Relaxed structures: GeSi2O6

Shear strain was applied to GeSi2O6 between [010] and [100]. The strain is the decrease of the right angle between them, in hundredths of a radian. Indices refer to the conventional cell of the ordered crystal (C2). On the hexagonal axes of the simpler crystal in which Si and Ge aren't told apart, [010] is of the type <11-20> and [100] is of the type <10-10>. Only the atoms relaxed in the strained cells.

GeSi2O6 (C2), +1.5% shear strain between [010] and [100], relaxed in PBEsol:
9
Lattice="-2.4944 -4.3491 0.0001 2.4294 -4.3122 0.0001 0.0005 0.0617 5.5052" pbc="T T T"
O -0.382 -1.814 0.311
Si -1.374 -6.319 0.9
O -0.895 -4.869 1.46
O 1.173 -3.048 2.122
Ge 0.138 -4.302 2.746
O 1.165 -5.572 3.349
O -0.836 -3.746 4.083
Si -1.333 -2.291 4.61
O -0.408 -6.756 5.193

GeSi2O6 (C2), +3% shear strain between [010] and [100], relaxed in PBEsol:
9
Lattice="-2.5269 -4.3676 0.0001 2.3969 -4.2937 0.0001 0.0009 0.0617 5.5052" pbc="T T T"
O -0.401 -1.798 0.308
Si -1.426 -6.325 0.902
O -0.956 -4.878 1.479
O 1.143 -3.057 2.106
Ge 0.105 -4.303 2.739
O 1.127 -5.582 3.333
O -0.838 -3.754 4.101
Si -1.344 -2.296 4.612
O -0.452 -6.743 5.194

GeSi2O6 (C2), +4.5% shear strain between [010] and [100], relaxed in PBEsol:
9
Lattice="-2.5593 -4.3861 0.0001 2.3645 -4.2753 0.0001 0.0014 0.0617 5.5052" pbc="T T T"
O -0.418 -1.781 0.304
Si 1.081 -1.944 0.905
O -1.015 -4.887 1.498
O 1.112 -3.065 2.089
Ge 0.071 -4.305 2.732
O 1.087 -5.594 3.316
O -0.84 -3.761 4.119
Si -1.356 -2.3 4.615
O -0.495 -6.731 5.197
